AgCoOS (R3m)

AgCoOS was modelled from AgFeOSe (R3m; itself made from MnO by substitution) by replacing Se by S, then replacing Fe by Co.

We optimised the atoms and lattice with plane-wave PBE in VASP, keeping the symmetry. For comparison we relaxed it with the machine-learned potential MACE-MPA-0.

Computing times, on virtual CPUs of a shared server
Method | k-points | One run
PBE (VASP) | 15×15×15 | 2.8 min on 2 CPUs
MACE-MPA-0 | n/a | under 1 s on 1 CPU
One run is the wall time to compute the 4-atom cell from scratch, at fixed geometry with those k-points, plus any analysis of its bands, orbitals and charges, which differs between methods.

A machine-learned potential finds that this structure, once disturbed, distorts and gains at least 107 meV per atom. The properties listed below are for a state with no moment on Co. The formation energy's elemental references include the S8 molecule.

Property | PBE | MACE-MPA-0
Band gap (eV) | 0.21 | n/a
Formation energy (eV/atom) | −0.347 | n/a
Volume per atom (Å³) | 13.26 | 13.45

The PBE gap is so narrow that the bands may be crossed or inverted.

At 0 K, MACE-MPA-0 finds it unstable against strain.

The crystal is trigonal (R3m). Its primitive cell in POSCAR format:
AgCoOS
1.0
-1.5513 2.687 0
1.5513 2.687 0
-1.5513 -0.8957 -6.3607
O Co S Ag
1 1 1 1
Direct
0.7721 0.4558 0.6836
0.4939 0.0122 0.5184
0.2224 0.5552 0.3328
0.0116 0.9768 0.9652